Tetragonal GePbC from first principles

This crystal was modelled from GeSiC (I-4m2; itself made from Si by substitution) by replacing Si by Pb.

Method
We optimised the atoms and lattice with plane-wave r2SCAN in VASP, keeping the symmetry. We then ran the hybrid HSE06 (VASP) on the result. For comparison we relaxed it with PBEsol (VASP) and the machine-learned potential PET-OMAD-S.

Computing times, on virtual CPUs of a shared Intel Xeon server
Method | k-points | One run
r2SCAN (VASP) | 11×11×11 | 4.9 min on 2 CPUs
PBEsol (VASP) | 11×11×11 | 3.8 min on 1 CPU
LAK (VASP) | 11×11×11 | 9.2 min on 2 CPUs
HLE17 (VASP) | 11×11×11 | 12 min on 2 CPUs
HSE06 (VASP) | 10×10×10 | 69 min on 16 CPUs
PET-OMAD-S | n/a | under 1 s on 1 CPU
One run is the wall time to compute the 6-atom cell from scratch, at fixed geometry with those k-points, plus any analysis of its bands, orbitals and charges, which differs between methods. HSE06 (VASP) takes its exact exchange from every second k-point along each axis.

The cell's proportions changed by 47% as it relaxed. A machine-learned potential finds that this structure, once disturbed, distorts and gains at least 44 meV per atom. The formation energy's elemental references include diamond-cubic C. HSE06 tends to make a metal's bands too wide and its moments too large, so a GGA is often nearer to measurement. The density of states is a broadened average over interpolated bands, and can be 20% or more from the value at the Fermi level itself.

Structure
data_GePbC
_symmetry_space_group_name_H-M 'I-4m2'
_symmetry_Int_Tables_number 119
_cell_length_a 3.309
_cell_length_b 3.309
_cell_length_c 21.842
_cell_angle_alpha 90
_cell_angle_beta 90
_cell_angle_gamma 90
loop_
_atom_site_label
_atom_site_fract_x
_atom_site_fract_y
_atom_site_fract_z
C1 0 0 0.2003
Pb1 0 0.5 0.1263
Ge1 0 0 0.5
Ge2 0.5 0 0.25

Properties
Method | Formation energy (eV/atom) | Volume per atom (Å³) | Density of states at E_F (states/eV per atom)
r2SCAN | 0.903 | 19.93 | 0.54
HSE06 | n/a | n/a | 0.32
PBEsol | 0.911 | 19.50 | 0.54
PET-OMAD-S | 0.893 | 19.53 | n/a

It has no band gap in r2SCAN, and the states at the Fermi level are mainly C p and Pb p. It has none in HSE06 either.

Stability
At 0 K, PET-OMAD-S finds it unstable, with imaginary vibration in a supercell of 24 atoms (down to 92i cm⁻¹). In r2SCAN it is unstable against its elements.